Computed properties of Hf2VNi3 (R-3m)

Hf2VNi3 was derived from Zr2VNi3 (R-3m) by replacing Zr by Hf.

How was it computed?
The geometry is from r2SCAN (VASP, 500 eV cutoff) under symmetry constraints. Single-point runs followed with the hybrid HSE06 (VASP). Values from PBEsol (GPAW) and the machine-learned potential PET-OMat-S follow a separate relaxation.

Computing times, on virtual CPUs of a shared Intel Xeon server
Method | k-points | One run
r2SCAN (VASP) | 9×9×9 | not given
r2SCAN (GPAW) | 9×9×9 | 2.7 min on 8 CPUs
PBEsol (GPAW) | 9×9×9 | 2.3 min on 4 CPUs
MVS (VASP) | 9×9×9 | not given
r2SCAN+rVV10 (VASP) | 9×9×9 | not given
HSE06 (VASP) | 8×8×8 | not given
PET-OMat-S | n/a | under 1 s on 1 CPU
One run is the wall time to compute the 6-atom cell from scratch, at fixed geometry with those k-points, plus any analysis of its bands, orbitals and charges, which differs between methods. HSE06 (VASP) takes its exact exchange from every second k-point along each axis.

The properties listed below are for a state with no moment on Ni. HSE06 tends to make a metal's bands too wide and its moments too large, so a GGA is often nearer to measurement. The density of states is a broadened average over interpolated bands, and can be 20% or more from the value at the Fermi level itself.

What does the calculation predict?
Method | Formation energy (eV/atom) | Volume per atom (Å³) | Bulk modulus (GPa) | Density of states at E_F (states/eV per atom)
r2SCAN | −0.337 | 14.16 | n/a | 1.06
HSE06 | n/a | n/a | n/a | 0.71
PBEsol | −0.369 | 13.98 | n/a | 1.16
PET-OMat-S | −0.351 | 14.36 | 156 | n/a

It has no band gap in r2SCAN, and the states at the Fermi level are mainly Ni d, V d and Hf d. It has none in HSE06 either.

What is known of its stability?
At 0 K, PET-OMat-S finds no imaginary vibration in a supercell of 48 atoms.

Where are the atoms?
data_Hf2VNi3
_symmetry_space_group_name_H-M 'R-3m'
_symmetry_Int_Tables_number 166
_cell_length_a 4.996
_cell_length_b 4.996
_cell_length_c 11.791
_cell_angle_alpha 90
_cell_angle_beta 90
_cell_angle_gamma 120
loop_
_atom_site_label
_atom_site_fract_x
_atom_site_fract_y
_atom_site_fract_z
V1 0 0 0
Ni1 0 0.5 0.5
Hf1 0 0 0.37